Relaxed structures: TiNb2C

In TiNb2C, every Ti atom was replaced by V, Zr or Hf. Each began in the structure of TiNb2C, and the atoms and the lattice relaxed within its symmetry.

TiNb2C (P63/mmc), relaxed in LDA (VASP):
{"group": "P6_3/mmc", "cell": {"a": 3.06, "c": 14.363}, "sites": [["C", "2a", 0, 0, 0], ["Nb", "4f", "1/3", "2/3", 0.0885], ["Ti", "2d", "1/3", "2/3", 0.75]]}

VNb2C (P63/mmc), spin-polarized, not the ground state, unstable to distortion according to a learned potential, relaxed in PBEsol (our DFT code):
{"group": "P6_3/mmc", "cell": {"a": 3.065, "c": 13.676}, "sites": [["C", "2a", 0, 0, 0], ["Nb", "4f", "1/3", "2/3", 0.0932], ["V", "2d", "1/3", "2/3", 0.75]]}

VNb2C (P63/mmc), spin-polarized, not the ground state, unstable to distortion according to a learned potential, relaxed in LDA (VASP) (doubtful):
{"group": "P6_3/mmc", "cell": {"a": 3.07, "c": 13.334}, "sites": [["C", "2a", 0, 0, 0], ["Nb", "4f", "1/3", "2/3", 0.0967], ["V", "2d", "1/3", "2/3", 0.75]]}

ZrNb2C (P63/mmc), unstable to distortion according to a learned potential, relaxed in LDA (VASP):
{"group": "P6_3/mmc", "cell": {"a": 3.099, "c": 15.198}, "sites": [["C", "2a", 0, 0, 0], ["Nb", "4f", "1/3", "2/3", 0.0815], ["Zr", "2d", "1/3", "2/3", 0.75]]}

HfNb2C (P63/mmc), unstable to distortion according to a learned potential, relaxed in LDA (VASP):
{"group": "P6_3/mmc", "cell": {"a": 3.097, "c": 14.984}, "sites": [["C", "2a", 0, 0, 0], ["Hf", "2d", "1/3", "2/3", 0.75], ["Nb", "4f", "1/3", "2/3", 0.0832]]}

ZrNb2C (P63/mmc), held on the lattice of TiNb2C, relaxed in PBEsol (our DFT code):
{"group": "P6_3/mmc", "cell": {"a": 3.064, "c": 14.501}, "sites": [["C", "2a", 0, 0, 0], ["Nb", "4f", "1/3", "2/3", 0.0843], ["Zr", "2d", "1/3", "2/3", 0.75]]}

ZrNb2C (P63/mmc), held on the lattice of TiNb2C, relaxed in LDA (VASP):
{"group": "P6_3/mmc", "cell": {"a": 3.06, "c": 14.363}, "sites": [["C", "2a", 0, 0, 0], ["Nb", "4f", "1/3", "2/3", 0.0856], ["Zr", "2d", "1/3", "2/3", 0.75]]}
